Relaxed structures: Ag2CuSn

The amount of Au in Ag2CuSn was varied, by putting it in place of one Ag atom (site 1 of 3) in cells of 32, 16 and 8 atoms. In each cell the atoms and the lattice relaxed.

Au substituting for Ag (site 1 of 3) in Ag2CuSn (Pmm2), 6.25% Au, relaxed in PBE (VASP):
{"group": "Imm2", "cell": {"a": 9.394, "b": 12.04, "c": 10.141}, "sites": [["Ag", "2a", 0, 0, 0.4102], ["Ag", "2b", 0, 0.5, 0.4113], ["Ag", "2b", 0, 0.5, 0.9018], ["Ag", "8e", 0.2493, 0.3749, 0.3295], ["Ag", "8e", 0.2494, 0.1267, 0.3291], ["Ag", "8e", 0.2495, 0.2515, 0.09], ["Au", "2a", 0, 0, 0.9173], ["Cu", "4d", 0, 0.1165, 0.6691], ["Cu", "4d", 0, 0.1225, 0.1659], ["Cu", "4d", 0, 0.3606, 0.669], ["Cu", "4d", 0, 0.376, 0.1671], ["Sn", "4c", 0.2456, 0.5, 0.5907], ["Sn", "4c", 0.2459, 0.5, 0.087], ["Sn", "4d", 0, 0.2483, 0.9181], ["Sn", "4d", 0, 0.2498, 0.4155]]}

Au substituting for Ag (site 1 of 3) in Ag2CuSn (Pmm2), 12.5% Au, relaxed in PBE (VASP):
{"group": "Fmm2", "cell": {"a": 9.386, "b": 11.957, "c": 10.226}, "sites": [["Ag", "4a", 0, 0, 0.4142], ["Ag", "8b", 0.25, 0.25, 0.0903], ["Ag", "16e", 0.247, 0.1261, 0.3286], ["Au", "4a", 0, 0, 0.904], ["Cu", "8c", 0, 0.121, 0.6657], ["Cu", "8c", 0, 0.1317, 0.1702], ["Sn", "8c", 0, 0.2474, 0.9198], ["Sn", "8d", 0.243, 0, 0.0876]]}

Au substituting for Ag (site 1 of 3) in Ag2CuSn (Pmm2), 25% Au, relaxed in PBE (VASP):
8
Lattice="-4.7387 0 0 0 0 -5.0935 0 -5.9433 0" pbc="T T T"
Cu -2.369 -4.483 -4.271
Cu -2.369 -1.46 -4.271
Ag 0 -2.972 -3.453
Sn 0 0 -3.422
Sn -2.369 -2.972 -1.73
Au -2.369 0 -1.644
Ag 0 -4.439 -0.791
Ag 0 -1.504 -0.791
